Relaxed structures from a DFT study of SnO2 (P42/mnm) with Ge on 3.12% of the Sn sites (8.6×10²⁰ cm⁻³); periodic array of neutral dopants, at the undoped r2SCAN lattice

They can include metastable forms, forms that only their symmetry keeps from distorting, and reference structures, such as a clean host or a free molecule. Many lattices were held, and may come from another functional.

A doped cell (1 Ge, 64 O and 31 Sn atoms), relaxed in r2SCAN on the undoped crystal's lattice:
96
Lattice="9.5187 0 6.4018 0 9.5187 6.4018 -9.5187 0 6.4018" pbc="T T T"
Ge 0 0 0
O -0.887 0.887 1.475
Sn 0 0 3.147
Sn -4.759 0 3.201
Sn 4.759 0 3.201
O -3.28 1.438 3.187
O 1.447 1.447 3.195
O -1.438 3.28 3.187
Sn 0 4.759 3.201
O -5.682 0.923 4.805
O -0.918 0.918 4.779
O 3.829 0.921 4.797
Sn -2.372 2.372 4.796
Sn 2.381 2.381 4.796
O 0.921 3.829 4.797
O -0.923 5.682 4.805
Sn 0 0 6.402
Sn 4.752 0.002 6.402
O -8.137 1.382 6.402
O -3.294 1.45 6.402
O 1.456 1.456 6.402
O 6.189 1.47 6.402
O -6.236 3.283 6.402
O -1.45 3.294 6.402
O 3.302 3.302 6.402
Sn -4.759 4.759 6.402
Sn 0.002 4.752 6.402
Sn 4.759 4.759 6.402
O -3.283 6.236 6.402
O 1.47 6.189 6.402
O -1.382 8.137 6.402
O 0.887 8.632 7.877
O -5.682 0.923 7.998
O -0.918 0.918 8.024
O 3.829 0.921 8.007
Sn -7.169 2.35 7.988
Sn -2.372 2.372 8.007
Sn 2.381 2.381 8.007
Sn 7.156 2.363 7.985
O -3.832 3.832 7.999
O 0.921 3.829 8.007
O 5.688 3.83 8.007
O -5.686 5.686 7.999
O -0.923 5.682 7.998
O 3.83 5.688 8.007
Sn -2.35 7.169 7.988
Sn 2.363 7.156 7.985
O -3.28 1.438 9.617
O 1.447 1.447 9.609
O -6.223 3.296 9.588
O -1.438 3.28 9.617
O 3.296 3.296 9.618
Sn -4.759 4.759 9.604
Sn 0 4.759 9.603
Sn 4.759 4.759 9.602
O -3.296 6.223 9.588
O 1.438 6.238 9.589
O 6.223 6.223 9.618
O -1.447 8.072 9.596
O 3.28 8.081 9.589
Sn 0 0 9.656
Sn 2.35 2.35 11.217
Sn -2.363 2.363 11.22
O -3.83 3.83 11.199
O 0.923 3.837 11.207
O 5.686 3.832 11.206
O -5.688 5.688 11.199
O -0.921 5.69 11.198
O 3.832 5.686 11.206
Sn -2.381 7.138 11.198
Sn 2.372 7.146 11.198
Sn -7.156 7.156 11.22
Sn 7.169 7.169 11.217
O -3.829 8.598 11.198
O 0.918 8.6 11.181
O 5.682 8.596 11.207
O -0.887 0.887 11.329
O -1.47 3.33 12.804
Sn -0.002 4.767 12.804
O -3.302 6.216 12.804
O 1.45 6.224 12.804
O -6.189 8.049 12.804
O -1.456 8.063 12.804
O 3.294 8.069 12.804
Sn -4.752 9.517 12.804
O 0.923 3.837 14.4
O -0.921 5.69 14.409
Sn -2.381 7.138 14.409
Sn 2.372 7.146 14.409
O -3.829 8.598 14.409
O 0.918 8.6 14.426
O 5.682 8.596 14.4
O 1.438 6.238 16.019
O -1.447 8.072 16.011
O 3.28 8.081 16.019
O 0.887 8.632 17.731
